Orthorhombic In3Ba2SrAsSb2 from first principles

This crystal was derived from Na3Ba3AsSb2 (P-62m) by replacing 33.3% of the Ba by Sr in an ordered pattern, then replacing Na by In.

The geometry is from r2SCAN (VASP, 520 eV cutoff) under symmetry constraints. Values from PBEsol (VASP) and the machine-learned potential PET-OMat-S follow a separate relaxation.

Computing times, on virtual CPUs of a shared Intel Xeon server
Method | k-points | One run
r2SCAN (VASP) | 4×4×6 | not given
r2SCAN (GPAW) | 4×4×6 | 16 min on 8 CPUs
PBEsol (VASP) | 4×4×6 | not given
SCAN (VASP) | 4×4×6 | not given
HSE06 (VASP) | 2×2×3 | not given
PET-OMat-S | n/a | under 1 s on 1 CPU
One run is the wall time to compute the 9-atom cell from scratch, at fixed geometry with those k-points, plus any analysis of its bands, orbitals and charges, which differs between methods.

The density of states is a broadened average over interpolated bands, and can be 20% or more from the value at the Fermi level itself.

Property | Method and value
Formation energy (eV/atom) | r2SCAN gives −0.779, PBEsol gives −0.654, PET-OMat-S gives −0.636
Volume per atom (Å³) | r2SCAN gives 33.73, PBEsol gives 31.54, PET-OMat-S gives 33.47
Density of states at E_F (states/eV per atom) | r2SCAN gives 0.42, PBEsol gives 0.49

It has no band gap in r2SCAN.

At 0 K, PET-OMat-S finds a vibration that is very soft or unstable.

The crystal is orthorhombic (Amm2). Its primitive cell in fractional coordinates:
a, b, c = 8.947, 8.186, 4.949 Å; α, β, γ = 90°, 90°, 123.13°
In 0.3121 0 0
In 0.7518 0.7656 0
In 0.9862 0.2344 0
As 0.9254 0 0.5
Sb 0.3546 0.6581 0
Sb 0.6965 0.3419 0
Sr 0.5903 0 0.5
Ba 0.3655 0.3478 0.5
Ba 0.0177 0.6522 0.5